Relaxed structures from a DFT study of interstitial Ti in Al2O3 (R-3c)

They can include metastable forms and reference structures, such as a clean host or a free molecule. Learned potentials proposed many of the starting structures, and made any amorphous part.

A periodic cell (Al32O48Ti, net moment 2 μB), relaxed in HSE06:
81
Lattice="-4.7595 -8.2436 0 -9.5189 0 0 -4.7595 -2.7479 -8.6638" pbc="T T T"
Al -9.525 -8.257 -8.432
Al -11.906 -4.112 -8.432
Al -7.126 -4.123 -8.431
Al -14.278 -8.246 -8.296
O -13.351 -9.627 -7.57
O -8.603 -9.618 -7.585
O -15.936 -8.357 -7.571
O -11.174 -8.367 -7.588
O -13.547 -6.751 -7.571
O -8.766 -6.759 -7.628
O -10.989 -5.518 -7.628
O -6.204 -5.495 -7.586
O -13.545 -4.23 -7.583
O -8.802 -4.215 -7.626
O -11.177 -2.627 -7.587
O -6.409 -2.642 -7.583
Al -11.91 -6.891 -6.723
Al -7.117 -6.872 -6.722
Al -9.53 -2.732 -6.722
Al -4.759 -2.75 -6.739
Al -9.521 -5.501 -6.533
Al -16.661 -9.622 -6.252
Al -11.895 -9.622 -6.251
Al -14.279 -5.494 -6.251
O -10.252 -9.755 -5.418
O -15.009 -9.686 -5.419
O -12.665 -8.162 -5.419
O -7.861 -8.138 -5.441
O -10.527 -7.03 -5.431
O -15.157 -6.893 -5.419
O -12.632 -5.616 -5.439
O -7.683 -5.608 -5.426
O -5.466 -4.005 -5.418
O -10.345 -3.857 -5.428
O -12.839 -2.734 -5.419
O -8.064 -2.745 -5.438
Al -9.498 -8.299 -4.575
Al -14.277 -8.247 -4.566
Al -11.956 -4.113 -4.574
Al -7.101 -4.081 -4.574
Ti -9.518 -5.498 -4.328
Al -11.936 -6.912 -4.089
Al -7.081 -6.883 -4.089
Al -9.537 -2.696 -4.088
Al -4.76 -2.748 -4.097
O -6.198 -8.262 -3.245
O -10.973 -8.25 -3.228
O -8.69 -7.146 -3.24
O -13.572 -6.989 -3.246
O -11.36 -5.385 -3.24
O -6.406 -5.379 -3.226
O -3.882 -4.101 -3.244
O -8.505 -3.958 -3.236
O -11.175 -2.858 -3.225
O -6.37 -2.832 -3.244
O -4.027 -1.312 -3.244
O -8.785 -1.239 -3.246
Al -4.759 -5.501 -2.413
Al -7.141 -1.372 -2.413
Al -2.376 -1.373 -2.412
Al -9.519 -5.493 -2.119
Al -9.506 -8.263 -1.943
Al -14.278 -8.245 -1.925
Al -11.922 -4.123 -1.942
Al -7.128 -4.102 -1.941
O -12.628 -8.352 -1.081
O -7.86 -8.368 -1.075
O -5.493 -6.765 -1.081
O -12.834 -5.499 -1.076
O -5.491 -4.243 -1.092
O -7.863 -2.627 -1.075
O -3.101 -2.638 -1.091
O -10.435 -1.377 -1.079
O -5.686 -1.368 -1.092
O -10.236 -6.783 -1.034
O -8.047 -5.475 -1.032
O -10.275 -4.234 -1.032
Al -4.76 -2.749 -0.364
Al -11.912 -6.872 -0.232
Al -7.131 -6.883 -0.231
Al -9.513 -2.737 -0.231

A periodic cell (Al32O48Ti, charge +2), relaxed in HSE06:
81
Lattice="-4.7595 -8.2436 0 -9.5189 0 0 -4.7595 -2.7479 -8.6638" pbc="T T T"
Al -9.521 -8.261 -8.433
Al -11.912 -4.113 -8.434
Al -7.125 -4.117 -8.433
Al -14.279 -8.246 -8.268
O -13.343 -9.62 -7.558
O -8.597 -9.616 -7.582
O -15.936 -8.367 -7.558
O -11.163 -8.355 -7.572
O -8.762 -6.757 -7.633
O -13.557 -6.747 -7.558
O -10.993 -5.523 -7.635
O -6.222 -5.491 -7.571
O -13.546 -4.236 -7.581
O -8.806 -4.212 -7.632
O -11.172 -2.643 -7.572
O -6.414 -2.639 -7.581
Al -4.759 -2.749 -6.754
Al -11.918 -6.884 -6.748
Al -7.121 -6.88 -6.746
Al -9.52 -2.73 -6.747
Al -9.526 -5.5 -6.579
Al -16.666 -9.618 -6.257
Al -11.895 -9.629 -6.257
Al -14.273 -5.491 -6.256
O -10.259 -9.759 -5.416
O -15.007 -9.724 -5.415
O -12.634 -8.141 -5.416
O -7.865 -8.12 -5.419
O -15.191 -6.876 -5.415
O -10.434 -6.929 -5.416
O -12.615 -5.621 -5.418
O -7.815 -5.578 -5.409
O -10.303 -3.99 -5.415
O -5.458 -4.01 -5.415
O -8.076 -2.757 -5.417
O -12.838 -2.726 -5.416
Al -9.502 -8.343 -4.578
Al -14.278 -8.246 -4.575
Al -11.99 -4.088 -4.578
Al -7.061 -4.062 -4.577
Ti -9.516 -5.498 -4.326
Al -11.977 -6.932 -4.085
Al -7.046 -6.907 -4.086
Al -9.532 -2.651 -4.085
Al -4.758 -2.749 -4.088
O -8.733 -7.014 -3.253
O -11.223 -5.417 -3.252
O -8.599 -4.059 -3.25
O -6.199 -8.27 -3.248
O -10.961 -8.237 -3.248
O -13.579 -6.984 -3.247
O -6.423 -5.374 -3.245
O -3.846 -4.119 -3.248
O -11.17 -2.876 -3.246
O -6.401 -2.853 -3.248
O -4.029 -1.273 -3.248
O -8.777 -1.235 -3.248
Al -4.765 -5.503 -2.406
Al -7.141 -1.366 -2.407
Al -2.37 -1.378 -2.407
Al -9.52 -5.494 -2.078
Al -9.516 -8.266 -1.918
Al -14.278 -8.245 -1.909
Al -11.919 -4.114 -1.917
Al -7.12 -4.11 -1.916
O -12.624 -8.356 -1.083
O -7.865 -8.352 -1.091
O -5.492 -6.759 -1.083
O -12.817 -5.503 -1.092
O -5.481 -4.247 -1.105
O -7.875 -2.64 -1.092
O -3.102 -2.627 -1.105
O -10.441 -1.379 -1.082
O -5.694 -1.375 -1.106
O -10.233 -6.785 -1.03
O -8.047 -5.472 -1.029
O -10.278 -4.236 -1.029
Al -4.759 -2.749 -0.391
Al -11.914 -6.878 -0.23
Al -7.126 -6.881 -0.23
Al -9.517 -2.733 -0.229

A periodic cell (Al32O48Ti, charge +1, net moment 3 μB), relaxed in HSE06:
81
Lattice="-4.7595 -8.2436 0 -9.5189 0 0 -4.7595 -2.7479 -8.6638" pbc="T T T"
Al -9.524 -8.26 -8.438
Al -11.909 -4.111 -8.438
Al -7.123 -4.12 -8.438
Al -14.278 -8.245 -8.267
O -8.762 -6.756 -7.652
O -10.989 -5.522 -7.653
O -8.805 -4.21 -7.652
O -8.602 -9.614 -7.576
O -11.168 -8.368 -7.585
O -6.206 -5.49 -7.585
O -13.541 -4.232 -7.576
O -11.181 -2.631 -7.585
O -6.412 -2.644 -7.576
O -13.348 -9.626 -7.548
O -15.939 -8.359 -7.547
O -13.548 -6.747 -7.548
Al -11.901 -6.89 -6.739
Al -7.122 -6.864 -6.739
Al -9.534 -2.738 -6.739
Al -4.759 -2.75 -6.743
Al -9.52 -5.496 -6.582
Al -16.667 -9.613 -6.247
Al -11.9 -9.63 -6.247
Al -14.269 -5.493 -6.247
O -10.454 -6.957 -5.491
O -7.787 -5.578 -5.491
O -10.317 -3.961 -5.494
O -10.258 -9.755 -5.414
O -15.01 -9.719 -5.41
O -12.639 -8.145 -5.41
O -7.873 -8.117 -5.407
O -15.187 -6.876 -5.41
O -12.61 -5.616 -5.407
O -5.464 -4.011 -5.414
O -8.075 -2.762 -5.407
O -12.835 -2.729 -5.414
Al -9.519 -8.302 -4.583
Al -14.278 -8.246 -4.571
Al -11.947 -4.096 -4.583
Al -7.09 -4.095 -4.582
Ti -9.519 -5.497 -4.331
Al -11.948 -6.899 -4.08
Al -7.09 -6.899 -4.08
Al -9.518 -2.692 -4.08
Al -4.759 -2.749 -4.092
O -10.963 -8.233 -3.256
O -6.427 -5.379 -3.256
O -3.851 -4.119 -3.253
O -11.165 -2.877 -3.256
O -6.399 -2.85 -3.253
O -4.028 -1.276 -3.253
O -6.202 -8.265 -3.249
O -13.574 -6.984 -3.249
O -8.72 -7.034 -3.169
O -11.251 -5.417 -3.172
O -8.583 -4.037 -3.172
O -8.78 -1.24 -3.249
Al -4.769 -5.502 -2.416
Al -7.138 -1.365 -2.416
Al -2.37 -1.382 -2.416
Al -9.518 -5.499 -2.081
Al -9.503 -8.257 -1.924
Al -14.278 -8.245 -1.919
Al -11.915 -4.131 -1.924
Al -7.137 -4.105 -1.924
O -12.625 -8.351 -1.087
O -7.856 -8.364 -1.078
O -5.496 -6.763 -1.087
O -12.831 -5.504 -1.078
O -5.49 -4.247 -1.115
O -7.869 -2.626 -1.078
O -3.098 -2.635 -1.116
O -10.435 -1.381 -1.087
O -5.69 -1.368 -1.115
O -10.233 -6.785 -1.012
O -8.048 -5.472 -1.01
O -10.275 -4.238 -1.011
Al -4.759 -2.75 -0.396
Al -11.915 -6.875 -0.225
Al -7.128 -6.884 -0.225
Al -9.513 -2.734 -0.225

A periodic cell (Al32O48Ti, charge +4), relaxed in DD-RSH-CAM:
81
Lattice="-4.7595 -8.2436 0 -9.5189 0 0 -4.7595 -2.7479 -8.6638" pbc="T T T"
Al -9.601 -8.268 -8.459
Al -7.225 -4.073 -8.457
Al -11.953 -4.109 -8.424
O -8.614 -9.588 -7.576
O -13.531 -9.514 -7.577
O -11.251 -8.358 -7.576
O -15.82 -8.288 -7.578
O -13.62 -6.891 -7.565
O -8.896 -6.763 -7.6
O -11.019 -5.468 -7.591
O -6.253 -5.48 -7.579
O -13.611 -4.26 -7.581
O -8.846 -4.254 -7.585
O -11.223 -2.592 -7.571
O -6.5 -2.601 -7.584
Al -11.883 -6.833 -6.773
Ti -7.289 -6.804 -6.79
Al -9.57 -2.805 -6.775
Al -4.823 -2.738 -6.747
Al -14.309 -8.236 -6.505
Al -16.779 -9.683 -6.235
Al -11.882 -9.652 -6.242
Al -14.285 -5.397 -6.226
Al -9.647 -5.434 -6.247
O -15.045 -9.561 -5.451
O -10.281 -9.725 -5.423
O -12.817 -8.186 -5.445
O -7.892 -8.13 -5.421
O -15.122 -6.938 -5.445
O -10.522 -6.867 -5.44
O -12.666 -5.625 -5.436
O -7.923 -5.612 -5.427
O -5.556 -3.988 -5.43
O -10.315 -3.941 -5.429
O -12.899 -2.764 -5.419
O -8.143 -2.72 -5.446
Al -9.595 -8.245 -4.575
Al -11.967 -4.099 -4.57
Al -7.179 -4.082 -4.575
Al -14.327 -8.232 -4.198
Al -11.946 -6.826 -4.076
Al -9.559 -2.749 -4.077
Al -4.814 -2.733 -4.074
Al -7.215 -6.872 -4.026
O -11.062 -8.237 -3.289
O -8.868 -6.985 -3.306
O -6.447 -5.387 -3.292
O -11.229 -5.339 -3.302
O -8.627 -4.117 -3.309
O -3.883 -4.111 -3.254
O -6.471 -2.852 -3.258
O -11.224 -2.814 -3.283
O -4.093 -1.236 -3.255
O -6.285 -8.202 -3.172
O -13.568 -6.967 -3.179
O -8.869 -1.28 -3.176
Al -9.576 -5.48 -2.609
Al -4.81 -5.463 -2.412
Al -7.185 -1.371 -2.405
Al -2.456 -1.372 -2.407
Al -9.585 -8.241 -1.954
Al -11.968 -4.096 -1.951
Al -7.178 -4.103 -1.953
Al -14.339 -8.236 -1.747
O -10.343 -6.739 -1.175
O -8.098 -5.516 -1.182
O -10.285 -4.181 -1.163
O -7.953 -8.322 -1.066
O -5.535 -6.735 -1.053
O -12.851 -5.471 -1.054
O -5.541 -4.235 -1.095
O -7.919 -2.652 -1.068
O -3.167 -2.621 -1.081
O -5.758 -1.346 -1.097
O -12.686 -8.375 -1.044
O -10.53 -1.354 -1.044
Al -11.966 -6.895 -0.286
Al -7.181 -6.849 -0.268
Al -9.57 -2.705 -0.295
Al -4.845 -2.714 -0.311
Al -9.561 -5.481 -0.162

A periodic cell (Al32O48Ti, charge +3, net moment 1 μB), relaxed in DD-RSH-CAM:
81
Lattice="-4.7595 -8.2436 0 -9.5189 0 0 -4.7595 -2.7479 -8.6638" pbc="T T T"
Al -14.267 -8.203 -8.408
Al -11.911 -4.087 -8.407
Al -7.12 -4.083 -8.407
O -13.311 -9.557 -7.559
O -15.941 -8.342 -7.553
O -13.572 -6.721 -7.571
O -10.976 -5.498 -7.587
O -6.203 -5.45 -7.562
O -13.538 -4.221 -7.563
O -8.792 -4.15 -7.616
O -11.202 -2.574 -7.559
O -8.717 -9.505 -7.54
O -11.019 -8.263 -7.54
O -8.783 -6.912 -7.541
O -6.4 -2.573 -7.547
Al -11.978 -6.818 -6.751
Al -7.03 -6.829 -6.745
Al -4.759 -2.798 -6.739
Al -9.521 -2.679 -6.724
Al -9.516 -8.24 -6.468
Al -16.589 -9.634 -6.211
Al -11.961 -9.632 -6.217
Al -14.266 -5.462 -6.24
Ti -9.48 -5.396 -6.194
O -14.978 -9.663 -5.403
O -10.226 -9.583 -5.416
O -8 -8.174 -5.417
O -12.605 -8.102 -5.423
O -10.357 -7.028 -5.355
O -15.201 -6.86 -5.408
O -12.577 -5.602 -5.416
O -7.768 -5.621 -5.374
O -5.471 -3.95 -5.401
O -10.307 -3.84 -5.376
O -12.846 -2.696 -5.41
O -8.068 -2.738 -5.399
Al -14.26 -8.213 -4.564
Al -11.9 -4.077 -4.55
Al -7.113 -4.065 -4.535
Al -9.512 -8.225 -4.16
Al -11.896 -6.856 -4.061
Al -4.729 -2.732 -4.058
Al -7.096 -6.814 -4.032
Al -9.525 -2.7 -4.048
O -6.226 -8.219 -3.251
O -13.547 -6.965 -3.281
O -11.13 -5.365 -3.27
O -6.391 -5.32 -3.257
O -3.801 -4.098 -3.277
O -6.392 -2.798 -3.256
O -8.739 -6.947 -3.157
O -8.578 -4.095 -3.241
O -11.174 -2.82 -3.208
O -8.785 -1.216 -3.23
O -10.983 -8.191 -3.13
O -4.041 -1.266 -3.144
Al -4.734 -5.467 -2.57
Al -9.502 -5.446 -2.375
Al -7.153 -1.35 -2.37
Al -2.358 -1.346 -2.366
Al -14.273 -8.227 -1.924
Al -11.867 -4.076 -1.921
Al -7.138 -4.079 -1.916
Al -9.515 -8.211 -1.713
O -5.509 -6.722 -1.141
O -12.789 -5.496 -1.149
O -10.234 -4.214 -1.068
O -5.452 -4.168 -1.143
O -7.863 -2.598 -1.076
O -10.443 -1.334 -1.061
O -12.646 -8.307 -1.034
O -7.846 -8.339 -1.038
O -10.217 -6.708 -1.019
O -8.023 -5.45 -1.038
O -3.107 -2.631 -1.032
O -5.709 -1.331 -1.024
Al -4.772 -2.683 -0.268
Al -7.135 -6.86 -0.244
Al -11.865 -6.834 -0.242
Al -9.516 -2.715 -0.248
Al -4.742 -5.461 -0.119

A periodic cell (Al32O48Ti, charge +2, net moment 2 μB), relaxed in DD-RSH-CAM:
81
Lattice="-4.7595 -8.2436 0 -9.5189 0 0 -4.7595 -2.7479 -8.6638" pbc="T T T"
Al -9.521 -8.262 -8.441
Al -11.911 -4.114 -8.441
Al -7.122 -4.116 -8.441
Al -14.277 -8.243 -8.237
O -8.758 -6.754 -7.663
O -10.984 -5.524 -7.66
O -8.806 -4.207 -7.659
O -8.596 -9.613 -7.578
O -11.162 -8.359 -7.573
O -6.213 -5.488 -7.576
O -13.543 -4.237 -7.578
O -11.178 -2.64 -7.574
O -6.416 -2.638 -7.578
O -13.342 -9.621 -7.536
O -15.937 -8.366 -7.536
O -13.551 -6.744 -7.536
Al -4.759 -2.75 -6.755
Al -11.901 -6.881 -6.743
Al -7.123 -6.868 -6.745
Al -9.528 -2.739 -6.745
Al -9.51 -5.494 -6.628
Al -16.667 -9.613 -6.25
Al -11.9 -9.629 -6.251
Al -14.266 -5.493 -6.251
O -10.407 -6.898 -5.472
O -7.841 -5.571 -5.478
O -10.3 -4.027 -5.471
O -10.261 -9.759 -5.416
O -15.005 -9.739 -5.406
O -12.621 -8.131 -5.404
O -7.873 -8.113 -5.399
O -15.199 -6.873 -5.406
O -12.603 -5.619 -5.396
O -5.457 -4.009 -5.418
O -8.083 -2.768 -5.398
O -12.84 -2.723 -5.415
Al -9.52 -8.334 -4.59
Al -14.275 -8.246 -4.571
Al -11.975 -4.076 -4.585
Al -7.064 -4.084 -4.598
Ti -9.518 -5.497 -4.331
Al -11.973 -6.91 -4.065
Al -7.062 -6.918 -4.078
Al -9.518 -2.661 -4.073
Al -4.762 -2.749 -4.092
O -10.954 -8.227 -3.265
O -6.434 -5.376 -3.267
O -3.838 -4.122 -3.257
O -11.165 -2.882 -3.264
O -6.416 -2.864 -3.259
O -4.033 -1.256 -3.257
O -6.197 -8.272 -3.248
O -13.581 -6.985 -3.245
O -8.737 -6.968 -3.193
O -11.197 -5.423 -3.185
O -8.63 -4.097 -3.191
O -8.776 -1.235 -3.247
Al -4.771 -5.502 -2.413
Al -7.137 -1.366 -2.412
Al -2.37 -1.382 -2.413
Al -9.528 -5.5 -2.034
Al -9.509 -8.256 -1.918
Al -14.279 -8.245 -1.908
Al -11.914 -4.126 -1.918
Al -7.137 -4.113 -1.92
O -12.621 -8.357 -1.085
O -7.859 -8.355 -1.089
O -5.495 -6.758 -1.085
O -12.825 -5.506 -1.087
O -5.486 -4.251 -1.127
O -7.876 -2.636 -1.09
O -3.1 -2.628 -1.128
O -10.442 -1.381 -1.085
O -5.695 -1.373 -1.127
O -10.232 -6.788 -1.004
O -8.053 -5.471 -1.003
O -10.28 -4.241 -1
Al -4.761 -2.752 -0.426
Al -11.916 -6.879 -0.222
Al -7.126 -6.881 -0.222
Al -9.516 -2.732 -0.222

A periodic cell (Al32O48Ti, charge +1, net moment 1 μB), relaxed in DD-RSH-CAM:
81
Lattice="-4.7595 -8.2436 0 -9.5189 0 0 -4.7595 -2.7479 -8.6638" pbc="T T T"
Al -9.523 -8.256 -8.432
Al -11.909 -4.111 -8.434
Al -7.124 -4.121 -8.434
Al -14.281 -8.242 -8.278
O -13.348 -9.619 -7.562
O -8.598 -9.615 -7.583
O -15.938 -8.359 -7.56
O -11.17 -8.362 -7.579
O -13.55 -6.75 -7.562
O -8.773 -6.748 -7.625
O -10.989 -5.515 -7.626
O -6.21 -5.496 -7.581
O -13.547 -4.235 -7.583
O -8.803 -4.211 -7.628
O -11.177 -2.628 -7.582
O -6.412 -2.637 -7.583
Al -11.908 -6.888 -6.728
Al -7.123 -6.871 -6.726
Al -9.529 -2.726 -6.731
Al -4.759 -2.749 -6.747
Al -9.529 -5.478 -6.564
Al -16.666 -9.616 -6.254
Al -11.896 -9.623 -6.255
Al -14.275 -5.495 -6.256
O -10.255 -9.761 -5.417
O -15.006 -9.7 -5.415
O -12.647 -8.146 -5.413
O -7.866 -8.13 -5.424
O -10.481 -6.981 -5.409
O -15.177 -6.883 -5.413
O -12.622 -5.62 -5.428
O -7.75 -5.605 -5.412
O -5.463 -4.008 -5.419
O -10.321 -3.909 -5.425
O -12.841 -2.731 -5.419
O -8.068 -2.746 -5.429
Al -9.508 -8.331 -4.568
Al -14.278 -8.241 -4.568
Al -11.971 -4.098 -4.582
Al -7.079 -4.071 -4.578
Ti -9.518 -5.498 -4.327
Al -11.959 -6.923 -4.086
Al -7.066 -6.897 -4.081
Al -4.759 -2.753 -4.095
Al -9.528 -2.663 -4.095
O -11.291 -5.39 -3.252
O -3.861 -4.111 -3.25
O -8.553 -4.008 -3.256
O -6.389 -2.848 -3.25
O -6.196 -8.265 -3.244
O -10.969 -8.248 -3.235
O -8.714 -7.091 -3.24
O -13.574 -6.986 -3.244
O -6.416 -5.375 -3.236
O -11.171 -2.865 -3.24
O -4.03 -1.296 -3.248
O -8.781 -1.232 -3.247
Al -4.763 -5.5 -2.408
Al -7.141 -1.371 -2.409
Al -2.371 -1.38 -2.41
Al -9.51 -5.517 -2.097
Al -9.508 -8.27 -1.933
Al -14.278 -8.245 -1.917
Al -11.915 -4.124 -1.937
Al -7.129 -4.106 -1.936
O -12.625 -8.357 -1.08
O -7.86 -8.367 -1.081
O -5.491 -6.759 -1.08
O -12.827 -5.499 -1.082
O -5.487 -4.245 -1.101
O -7.867 -2.633 -1.084
O -3.1 -2.636 -1.102
O -10.439 -1.38 -1.081
O -5.689 -1.376 -1.101
O -10.234 -6.784 -1.035
O -8.049 -5.479 -1.037
O -10.265 -4.247 -1.038
Al -4.756 -2.753 -0.381
Al -11.914 -6.874 -0.229
Al -7.128 -6.883 -0.229
Al -9.515 -2.739 -0.231

A periodic cell (Al32O48Ti, net moment 2 μB), relaxed in DD-RSH-CAM:
81
Lattice="-4.7595 -8.2436 0 -9.5189 0 0 -4.7595 -2.7479 -8.6638" pbc="T T T"
Al -9.524 -8.256 -8.434
Al -11.906 -4.112 -8.434
Al -7.127 -4.123 -8.433
Al -14.278 -8.246 -8.29
O -13.351 -9.625 -7.568
O -8.6 -9.618 -7.586
O -15.935 -8.357 -7.569
O -11.175 -8.369 -7.586
O -13.548 -6.752 -7.569
O -8.769 -6.755 -7.626
O -10.984 -5.517 -7.626
O -6.203 -5.495 -7.585
O -13.546 -4.232 -7.584
O -8.803 -4.219 -7.624
O -11.178 -2.625 -7.586
O -6.41 -2.64 -7.584
Al -11.909 -6.893 -6.717
Al -7.116 -6.871 -6.715
Al -9.531 -2.732 -6.715
Al -4.759 -2.75 -6.739
Al -9.522 -5.501 -6.542
Al -16.66 -9.621 -6.252
Al -11.897 -9.622 -6.251
Al -14.278 -5.495 -6.251
O -10.251 -9.758 -5.42
O -15.008 -9.685 -5.417
O -12.667 -8.161 -5.417
O -7.86 -8.14 -5.443
O -10.536 -7.033 -5.416
O -15.157 -6.895 -5.416
O -12.634 -5.617 -5.441
O -7.676 -5.615 -5.411
O -5.464 -4.003 -5.42
O -10.342 -3.848 -5.413
O -12.842 -2.733 -5.421
O -8.063 -2.743 -5.44
Al -9.5 -8.304 -4.577
Al -14.277 -8.247 -4.565
Al -11.96 -4.109 -4.576
Al -7.096 -4.081 -4.575
Ti -9.518 -5.498 -4.326
Al -11.942 -6.913 -4.088
Al -7.078 -6.888 -4.087
Al -9.535 -2.69 -4.087
Al -4.76 -2.748 -4.098
O -8.691 -7.158 -3.256
O -11.369 -5.378 -3.256
O -8.495 -3.954 -3.252
O -10.974 -8.252 -3.226
O -6.194 -8.263 -3.244
O -13.574 -6.991 -3.244
O -6.404 -5.378 -3.224
O -3.882 -4.099 -3.247
O -11.177 -2.856 -3.224
O -6.368 -2.832 -3.246
O -4.029 -1.313 -3.246
O -8.785 -1.235 -3.244
Al -4.76 -5.499 -2.413
Al -7.14 -1.373 -2.413
Al -2.377 -1.375 -2.412
Al -9.518 -5.493 -2.108
Al -9.505 -8.263 -1.95
Al -14.278 -8.245 -1.925
Al -11.923 -4.124 -1.949
Al -7.128 -4.101 -1.948
O -12.627 -8.355 -1.079
O -7.859 -8.37 -1.076
O -5.492 -6.763 -1.079
O -12.835 -5.499 -1.077
O -5.491 -4.243 -1.094
O -7.862 -2.626 -1.076
O -3.102 -2.638 -1.093
O -10.438 -1.377 -1.077
O -5.686 -1.369 -1.094
O -10.235 -6.779 -1.036
O -8.051 -5.476 -1.033
O -10.272 -4.237 -1.033
Al -4.76 -2.749 -0.37
Al -11.912 -6.872 -0.23
Al -7.131 -6.883 -0.229
Al -9.513 -2.737 -0.229

A periodic cell (Al32O48Ti, charge +2), relaxed in DD-RSH-CAM:
81
Lattice="-4.7595 -8.2436 0 -9.5189 0 0 -4.7595 -2.7479 -8.6638" pbc="T T T"
Al -9.521 -8.26 -8.434
Al -11.911 -4.113 -8.435
Al -7.125 -4.118 -8.433
Al -14.279 -8.246 -8.265
O -13.343 -9.618 -7.556
O -8.593 -9.616 -7.583
O -15.934 -8.368 -7.556
O -11.165 -8.355 -7.572
O -8.767 -6.754 -7.629
O -13.559 -6.748 -7.556
O -10.988 -5.521 -7.631
O -6.22 -5.494 -7.571
O -13.548 -4.239 -7.582
O -8.807 -4.217 -7.628
O -11.171 -2.64 -7.573
O -6.415 -2.636 -7.582
Al -4.758 -2.75 -6.755
Al -11.919 -6.884 -6.745
Al -7.121 -6.881 -6.743
Al -9.519 -2.729 -6.744
Al -9.526 -5.499 -6.58
Al -16.665 -9.619 -6.258
Al -11.895 -9.627 -6.257
Al -14.275 -5.491 -6.257
O -10.256 -9.76 -5.417
O -15.005 -9.727 -5.413
O -12.633 -8.138 -5.413
O -7.863 -8.122 -5.418
O -15.194 -6.877 -5.412
O -10.436 -6.926 -5.412
O -12.617 -5.622 -5.417
O -7.816 -5.582 -5.405
O -10.3 -3.99 -5.411
O -5.459 -4.007 -5.417
O -8.075 -2.754 -5.416
O -12.839 -2.728 -5.418
Al -9.502 -8.344 -4.579
Al -14.278 -8.246 -4.572
Al -11.991 -4.087 -4.579
Al -7.059 -4.062 -4.578
Ti -9.516 -5.498 -4.326
Al -11.979 -6.932 -4.085
Al -7.045 -6.908 -4.085
Al -4.758 -2.749 -4.091
Al -9.531 -2.649 -4.084
O -8.736 -7.015 -3.257
O -11.222 -5.413 -3.256
O -8.597 -4.062 -3.254
O -3.843 -4.118 -3.251
O -6.402 -2.856 -3.25
O -4.031 -1.271 -3.25
O -6.197 -8.268 -3.246
O -10.961 -8.24 -3.249
O -13.579 -6.986 -3.246
O -6.42 -5.373 -3.246
O -11.172 -2.874 -3.247
O -8.779 -1.233 -3.247
Al -4.764 -5.503 -2.405
Al -7.141 -1.367 -2.407
Al -2.371 -1.377 -2.406
Al -9.519 -5.495 -2.076
Al -9.517 -8.267 -1.921
Al -14.279 -8.245 -1.909
Al -11.92 -4.112 -1.92
Al -7.119 -4.111 -1.919
O -12.622 -8.359 -1.081
O -7.866 -8.355 -1.09
O -5.49 -6.756 -1.081
O -12.818 -5.501 -1.091
O -5.479 -4.247 -1.107
O -7.873 -2.639 -1.091
O -3.103 -2.626 -1.107
O -10.444 -1.379 -1.081
O -5.695 -1.377 -1.108
O -10.232 -6.78 -1.035
O -8.052 -5.474 -1.033
O -10.274 -4.239 -1.033
Al -4.759 -2.749 -0.393
Al -11.913 -6.877 -0.23
Al -7.127 -6.881 -0.23
Al -9.517 -2.734 -0.229

A periodic cell (Al32O48Ti, charge +1, net moment 3 μB), relaxed in DD-RSH-CAM:
81
Lattice="-4.7595 -8.2436 0 -9.5189 0 0 -4.7595 -2.7479 -8.6638" pbc="T T T"
Al -9.523 -8.26 -8.438
Al -11.909 -4.111 -8.439
Al -7.124 -4.12 -8.438
Al -14.278 -8.244 -8.265
O -8.599 -9.614 -7.577
O -11.171 -8.369 -7.586
O -8.767 -6.753 -7.648
O -10.984 -5.52 -7.649
O -6.204 -5.492 -7.586
O -13.543 -4.234 -7.577
O -8.805 -4.216 -7.647
O -11.181 -2.628 -7.586
O -6.414 -2.641 -7.577
O -13.348 -9.625 -7.546
O -15.938 -8.359 -7.545
O -13.548 -6.748 -7.546
Al -11.899 -6.89 -6.735
Al -7.122 -6.863 -6.735
Al -9.535 -2.739 -6.735
Al -4.759 -2.75 -6.744
Al -9.52 -5.496 -6.583
Al -16.666 -9.612 -6.248
Al -11.901 -9.629 -6.248
Al -14.269 -5.494 -6.248
O -10.459 -6.957 -5.485
O -7.784 -5.583 -5.484
O -10.314 -3.957 -5.488
O -10.257 -9.757 -5.416
O -15.008 -9.719 -5.408
O -12.639 -8.143 -5.408
O -7.872 -8.118 -5.406
O -15.188 -6.877 -5.408
O -12.611 -5.617 -5.406
O -5.463 -4.009 -5.416
O -8.075 -2.761 -5.406
O -12.837 -2.729 -5.416
Al -9.521 -8.306 -4.585
Al -14.278 -8.246 -4.569
Al -11.95 -4.092 -4.584
Al -7.086 -4.095 -4.584
Ti -9.519 -5.497 -4.331
Al -11.952 -6.899 -4.079
Al -7.088 -6.903 -4.078
Al -9.516 -2.689 -4.078
Al -4.759 -2.749 -4.095
O -10.963 -8.234 -3.257
O -6.426 -5.378 -3.257
O -3.849 -4.117 -3.255
O -11.166 -2.877 -3.257
O -6.398 -2.852 -3.255
O -4.03 -1.276 -3.255
O -6.2 -8.266 -3.247
O -13.575 -6.986 -3.247
O -8.723 -7.039 -3.176
O -11.254 -5.411 -3.179
O -8.578 -4.037 -3.178
O -8.781 -1.237 -3.247
Al -4.768 -5.501 -2.415
Al -7.136 -1.365 -2.415
Al -2.371 -1.382 -2.415
Al -9.518 -5.499 -2.079
Al -9.502 -8.256 -1.928
Al -14.278 -8.245 -1.919
Al -11.915 -4.132 -1.928
Al -7.138 -4.104 -1.928
O -12.623 -8.354 -1.086
O -7.856 -8.367 -1.077
O -5.494 -6.761 -1.086
O -12.833 -5.503 -1.077
O -5.489 -4.247 -1.117
O -7.867 -2.625 -1.077
O -3.099 -2.636 -1.118
O -10.438 -1.381 -1.086
O -5.689 -1.369 -1.117
O -10.233 -6.779 -1.016
O -8.053 -5.475 -1.014
O -10.27 -4.242 -1.015
Al -4.759 -2.75 -0.398
Al -11.914 -6.875 -0.225
Al -7.128 -6.883 -0.224
Al -9.514 -2.735 -0.225
